Relaxed structures: CaHgO2

Films of CaHgO2 with (11-20) faces were cut to different thicknesses. Each has the bulk's composition, and bare surfaces. The in-plane lattice was held at the bulk's, and all atoms relaxed.

CaHgO2 (R-3m), relaxed in HSE06 (our DFT code):
{"group": "R-3m", "cell": {"a": 3.603, "c": 18.649}, "sites": [["Ca", "3a", 0, 0, 0], ["Hg", "3b", 0, 0, 0.5], ["O", "6c", 0, 0, 0.3951]]}

CaHgO2 (R-3m), relaxed in PBEsol (our DFT code):
{"group": "R-3m", "cell": {"a": 3.561, "c": 18.562}, "sites": [["Ca", "3a", 0, 0, 0], ["Hg", "3b", 0, 0, 0.5], ["O", "6c", 0, 0, 0.3945]]}

CaHgO2 (R-3m), relaxed in r2SCAN (our DFT code):
{"group": "R-3m", "cell": {"a": 3.575, "c": 18.699}, "sites": [["Ca", "3a", 0, 0, 0], ["Hg", "3b", 0, 0, 0.5], ["O", "6c", 0, 0, 0.3949]]}

CaHgO2 (R-3m), relaxed in LDA (SIESTA):
{"group": "R-3m", "cell": {"a": 3.494, "c": 18.388}, "sites": [["Ca", "3a", 0, 0, 0], ["Hg", "3b", 0, 0, 0.5], ["O", "6c", 0, 0, 0.394]]}

The (11-20) surface of CaHgO2 (R-3m), 3.6 Å film, relaxed in HSE06 (our DFT code):
8
Lattice="6.5545 -0.0135 0 -1.9674 5.9208 0 0 0 14.7806" pbc="T T F"
Hg 3.277 -0.007 6.383
O 4.977 0.93 6.452
O -0.39 4.977 6.452
Ca -0.984 2.96 7.086
Ca 0 0 7.695
O 0.594 2.016 8.328
O 3.993 3.891 8.328
Hg 2.294 2.954 8.398

The (11-20) surface of CaHgO2 (R-3m), 3.6 Å film, relaxed in PBEsol (our DFT code):
8
Lattice="6.52 0 0 -1.9451 5.8534 0 0 0 14.7806" pbc="T T F"
Hg 3.26 0 6.432
O 4.984 0.892 6.463
O -0.409 4.962 6.463
Ca -0.973 2.927 7.015
Ca 0 0 7.766
O 0.564 2.035 8.318
Hg 2.287 2.927 8.349
O 4.011 3.818 8.318

The (11-20) surface of CaHgO2 (R-3m), 3.6 Å film, relaxed in r2SCAN (our DFT code):
8
Lattice="6.5658 0.007 0 -1.9525 5.8757 0 0 0 14.7806" pbc="T T F"
Hg 3.283 0.003 6.436
O 5.015 0.893 6.472
O -0.401 4.989 6.472
Ca -0.976 2.938 6.997
Ca 0 0 7.784
O 0.575 2.052 8.309
Hg 2.307 2.941 8.345
O 4.038 3.831 8.309

The (11-20) surface of CaHgO2 (R-3m), 3.6 Å film, relaxed in LDA (SIESTA):
8
Lattice="6.4525 0.0187 0 -1.9082 5.7423 0 0 0 14.7806" pbc="T T F"
Hg 3.226 0.009 6.511
O 4.974 0.837 6.477
O -0.429 4.924 6.477
Ca -0.954 2.871 6.935
Ca 0 0 7.846
O 0.525 2.053 8.304
Hg 2.272 2.881 8.27
O 4.02 3.708 8.304

The (11-20) surface of CaHgO2 (R-3m), 7.1 Å film, relaxed in HSE06 (our DFT code):
16
Lattice="6.5545 -0.0135 0 -1.9674 5.9208 0 0 0 18.3417" pbc="T T F"
Hg 3.277 -0.007 6.449
O 5.046 0.806 6.511
O -0.458 5.101 6.511
Ca -0.984 2.96 6.744
Ca 0 0 8.106
O 0.455 2.295 8.322
Hg 2.294 2.954 8.317
O 4.132 3.612 8.322
Hg 3.277 -0.007 10.024
O 5.116 0.652 10.02
O -0.528 5.256 10.02
Ca -0.984 2.96 10.236
Ca 0 0 11.598
O 0.525 2.141 11.831
O 4.062 3.767 11.831
Hg 2.294 2.954 11.893

The (11-20) surface of CaHgO2 (R-3m), 7.1 Å film, relaxed in PBEsol (our DFT code):
16
Lattice="6.52 0 0 -1.9451 5.8534 0 0 0 18.3417" pbc="T T F"
Hg 3.26 0 6.538
O 5.039 0.792 6.55
O -0.464 5.061 6.55
Ca -0.973 2.927 6.74
Ca 0 0 8.137
O 0.44 2.281 8.329
Hg 2.287 2.927 8.339
O 4.135 3.572 8.329
Hg 3.26 0 10.003
O 5.108 0.646 10.013
O -0.533 5.208 10.013
Ca -0.973 2.927 10.205
Ca 0 0 11.602
O 0.509 2.134 11.792
Hg 2.287 2.927 11.804
O 4.066 3.719 11.792

The (11-20) surface of CaHgO2 (R-3m), 7.1 Å film, relaxed in r2SCAN (our DFT code):
16
Lattice="6.5658 0.007 0 -1.9525 5.8757 0 0 0 18.3417" pbc="T T F"
Hg 3.283 0.003 6.524
O 5.068 0.8 6.545
O -0.454 5.083 6.545
Ca -0.976 2.938 6.723
Ca 0 0 8.138
O 0.452 2.294 8.322
Hg 2.307 2.941 8.33
O 4.161 3.589 8.322
Hg 3.283 0.003 10.012
O 5.137 0.651 10.02
O -0.524 5.232 10.02
Ca -0.976 2.938 10.204
Ca 0 0 11.618
O 0.522 2.145 11.797
Hg 2.307 2.941 11.818
O 4.091 3.737 11.797

The (11-20) surface of CaHgO2 (R-3m), 7.1 Å film, relaxed in LDA (SIESTA):
16
Lattice="6.4525 0.0187 0 -1.9082 5.7423 0 0 0 18.3417" pbc="T T F"
Hg 3.226 0.009 6.646
O 5.01 0.77 6.587
O -0.465 4.991 6.587
Ca -0.954 2.871 6.759
Ca 0 0 8.172
O 0.428 2.248 8.346
O 4.116 3.513 8.346
Hg 2.272 2.881 8.371
Hg 3.226 0.009 9.971
O 5.07 0.642 9.996
O -0.526 5.119 9.996
Ca -0.954 2.871 10.169
Ca 0 0 11.583
Hg 2.272 2.881 11.696
O 0.489 2.12 11.755
O 4.056 3.642 11.755
